Crystal record: Rb2LiTiCl6 (P-3m1)

The starting structure is a calculated one, made by putting other elements into a structure from the Materials Project or the Crystallography Open Database and relaxing it with the learned potential PET-OMat.

Structure relaxed by HSE06 in our DFT code. Also run on that structure: PBEsol+SOC (VASP). Relaxed separately: r2SCAN (our DFT code).

Computing times, on virtual CPUs of a shared AMD EPYC server
Method | k-points | One run
HSE06 (our DFT code) | 4×4×4 | 45 s on 4 CPUs
r2SCAN (our DFT code) | 4×4×4 | 62 s on 1 CPU
PBEsol+SOC (VASP) | 4×4×4 | not given
r2SCAN (our DFT code, second run) | 4×4×4 | 40 s on 1 CPU
HSE12s (our DFT code) | 3×3×3 | 53 s on 2 CPUs
PBEsol+DMFT (w2dynamics) | 6×6×6 | not given
One run is the wall time to compute the 10-atom cell from scratch, at fixed geometry with those k-points, plus any analysis of its bands, orbitals and charges, which differs between methods. Semilocal runs correct the energies, forces and stresses of HSE12s (our DFT code) for a coarse k-mesh, and a single run's time leaves them out. DMFT's k-points and times are for primitive cells, which can have fewer atoms, and one run covers its bands and all the iterations of its loop.

Bulk Rb2LiTiCl6 was computed with parallel spins. At its relaxed geometry under PBEsol, the lower of two antiparallel starts ends within 15 meV per magnetic atom, so the true order is left open. A review of the runs doubts the band gap from HSE06 (our DFT code), HSE12s (our DFT code), r2SCAN (our DFT code) and r2SCAN (our DFT code, second run), as the cell's symmetry or starting geometry may have kept it from a lower structure.

data_Rb2LiTiCl6
_symmetry_space_group_name_H-M 'P-3m1'
_symmetry_Int_Tables_number 164
_cell_length_a 7.168
_cell_length_b 7.168
_cell_length_c 6.069
_cell_angle_alpha 90
_cell_angle_beta 90
_cell_angle_gamma 120
loop_
_atom_site_label
_atom_site_fract_x
_atom_site_fract_y
_atom_site_fract_z
Li1 0 0 0
Cl1 0.1581 0.3162 0.2656
Ti1 0 0 0.5
Rb1 0.6667 0.3333 0.2674

Property | Method and value
Band gap (eV) | HSE06 gives 2.56, r2SCAN gives 0.58, PBEsol+SOC gives 0.00
Formation energy (eV/atom) | HSE06 gives −2.036, r2SCAN gives −2.144
Spin moment per atom (μB) | HSE06 gives 0.10, r2SCAN gives 0.10, PBEsol+SOC gives 0.10
Volume per atom (Å³) | HSE06 gives 27.00, r2SCAN gives 25.94
Harmonic-mean hole mass (m_e) | r2SCAN gives 3.48

The hybrid HSE12s in our DFT code disagrees on the band gap, giving 3.34 eV. Dynamical mean-field theory (PBEsol+DMFT in w2dynamics; U = 4.6 eV and J = 0.57 eV on Ti d; a static U of 4 eV on Cl p) describes the paramagnet at 600 K. Such results depend on U and J, and a gap is typically 0.6 eV off. The paramagnet is an insulator, whose states are 87% Ti d just below the gap and 91% just above. It has a gap of about 0.9 eV and unscreened d moments of up to 1.0 μB.

At 0 K, PBEsol in our DFT code finds no imaginary vibration at the zone centre, though the hybrid HSE12s in our DFT code finds it unstable, with imaginary vibration at the zone centre (down to 417i cm⁻¹).